Relaxed structures: SrCaSn

In SrCaSn, every Sn atom was replaced by Si or Ge. Each began in the structure of SrCaSn, and the atoms and the lattice relaxed within its symmetry.

SrCaSn (Pnma), relaxed in PBE:
{"group": "Pnma", "cell": {"a": 8.459, "b": 5.189, "c": 9.666}, "sites": [["Ca", "4c", 0.149, 0.25, 0.93], ["Sn", "4c", 0.2356, 0.75, 0.1098], ["Sr", "4c", 0.0218, 0.25, 0.318]]}

SrCaSi (Pnma), relaxed in PBE:
{"group": "Pnma", "cell": {"a": 8.095, "b": 4.936, "c": 9.128}, "sites": [["Ca", "4c", 0.1475, 0.25, 0.9267], ["Si", "4c", 0.2323, 0.75, 0.1063], ["Sr", "4c", 0.0224, 0.25, 0.3214]]}

SrCaGe (Pnma), relaxed in PBE:
{"group": "Pnma", "cell": {"a": 8.151, "b": 4.972, "c": 9.182}, "sites": [["Ca", "4c", 0.1474, 0.25, 0.9267], ["Ge", "4c", 0.2326, 0.75, 0.1062], ["Sr", "4c", 0.0223, 0.25, 0.3216]]}

SrCaGe (Pnma), held on the lattice of SrCaSn, relaxed in PBE:
{"group": "Pnma", "cell": {"a": 8.459, "b": 5.189, "c": 9.666}, "sites": [["Ca", "4c", 0.1426, 0.25, 0.9291], ["Ge", "4c", 0.2329, 0.75, 0.1051], ["Sr", "4c", 0.023, 0.25, 0.3265]]}
